Relaxed structures: SnWO5

Biaxial strain was applied to SnWO5 in the (001) plane. Positive strain is tensile. Indices refer to the conventional cell of the ordered crystal (Pmn21). The atoms and the rest of the lattice relaxed, so that the only stress is the imposed one.

SnWO5 (Pmn21), -1% biaxial strain in the (001) plane, relaxed in PBE (VASP):
{"group": "Pmn2_1", "cell": {"a": 3.779, "b": 3.854, "c": 13.812}, "sites": [["O", "2a", 0, 0.0047, 0.6657], ["O", "2a", 0, 0.4853, 0.149], ["O", "2a", 0, 0.4958, 0.8775], ["O", "2a", 0, 0.9908, 0.0134], ["O", "2a", 0, 0.9987, 0.2943], ["Sn", "2a", 0, 0.9954, 0.8576], ["W", "2a", 0, 0.951, 0.1426]]}

SnWO5 (Pmn21), -2% biaxial strain in the (001) plane, relaxed in PBE (VASP):
{"group": "Pmn2_1", "cell": {"a": 3.74, "b": 3.815, "c": 13.985}, "sites": [["O", "2a", 0, 0.4892, 0.1485], ["O", "2a", 0, 0.4966, 0.8824], ["O", "2a", 0, 0.9929, 0.0133], ["O", "2a", 0, 0.9971, 0.6655], ["O", "2a", 0, 0.9989, 0.2929], ["Sn", "2a", 0, 0.9962, 0.8569], ["W", "2a", 0, 0.9616, 0.1405]]}

SnWO5 (Pmn21), -3% biaxial strain in the (001) plane, relaxed in PBE (VASP):
{"group": "Pmn2_1", "cell": {"a": 3.702, "b": 3.776, "c": 14.193}, "sites": [["O", "2a", 0, 0.4936, 0.1482], ["O", "2a", 0, 0.4979, 0.8871], ["O", "2a", 0, 0.9906, 0.6657], ["O", "2a", 0, 0.9956, 0.0134], ["O", "2a", 0, 0.9989, 0.2915], ["Sn", "2a", 0, 0.9976, 0.8559], ["W", "2a", 0, 0.9729, 0.1382]]}

SnWO5 (Pmn21), -3% biaxial strain in the (001) plane, other dimensions held, relaxed in PBE (VASP):
{"group": "Pmn2_1", "cell": {"a": 3.702, "b": 3.776, "c": 13.661}, "sites": [["O", "2a", 0, 0.4844, 0.1485], ["O", "2a", 0, 0.4964, 0.8815], ["O", "2a", 0, 0.9921, 0.0114], ["O", "2a", 0, 0.9974, 0.2937], ["O", "2a", 0, 0.998, 0.6677], ["Sn", "2a", 0, 0.9959, 0.8563], ["W", "2a", 0, 0.9601, 0.141]]}
